Computed properties of Nb4N4SO3 (P1)

Nb4N4SO3 was derived from NbNO (P21/c) by replacing 25% of the O by S in an ordered pattern.

How was it computed?
r2SCAN: meta-GGA DFT (our DFT code), gave the structure
G0W0@r2SCAN: many-body GW (VASP), at the r2SCAN geometry

Computing times, on virtual CPUs of a shared AMD EPYC server
Method | k-points | One run
r2SCAN (our DFT code) | 6×6×6 | 2.9 min on 1 CPU
r2SCAN+D3(BJ)-ATM (our DFT code) | 6×6×6 | 92 s on 1 CPU
HSE06 (our DFT code) | 6×6×6 | 2.2 min on 4 CPUs
HSE06 (VASP) | 4×3×3 | not given
G0W0@r2SCAN (VASP) | 3×3×3 | not given
evGW@r2SCAN (VASP) | 3×3×3 | not given
One run is the wall time to compute the 12-atom cell from scratch, at fixed geometry with those k-points, plus any analysis of its bands, orbitals and charges, which differs between methods.

The G0W0@r2SCAN k-mesh misses a band edge, which was reached by a step of 0.18 eV along the r2SCAN bands. The formation energy's elemental references include the S8 molecule.

Where are the atoms?
The crystal is triclinic (P1). Its primitive cell in extended XYZ format, in Å:
12
Lattice="0.8466 -5.1281 -0.2381 -0.1722 0.2133 5.1624 -5.3215 -0.0389 0.1783" pbc="T T T"
N -2.861 -0.132 3.932
N -1.726 -4.834 1.195
N -4.413 -4.811 1.162
N -0.227 -0.133 3.854
S -3.125 -2.275 0.969
O -1.538 -2.833 4.059
O -4.237 -2.81 3.563
O -0.447 -2.154 1.561
Nb -1.245 -0.921 0.282
Nb -3.284 -4.062 4.777
Nb -0.656 -3.865 2.708
Nb -4.122 -0.89 2.552

What is known of its stability?
Its r2SCAN energy of mixing from NbNO and NbNS in the P21/c structure is +102 meV/atom.

What does the calculation predict?
Property | r2SCAN | G0W0@r2SCAN
Band gap (eV) | 1.35 | 1.81
Formation energy (eV/atom) | −1.620 | n/a
Volume per atom (Å³) | 11.72 | n/a
Harmonic-mean hole mass (m_e) | 1.02 | n/a

In r2SCAN the gap is nearly direct; the valence edge is mainly S p, N p and O p; the conduction edge is mainly Nb d. evGW@r2SCAN tends to overestimate gaps. The self-consistent evGW@r2SCAN in the program VASP gives a band gap of 1.95 eV. LDA in our DFT code disagrees on the band gap, giving 0.83 eV. The machine-learned potential MACE-MPA-0 has no result, as it relaxes the crystal to another structure.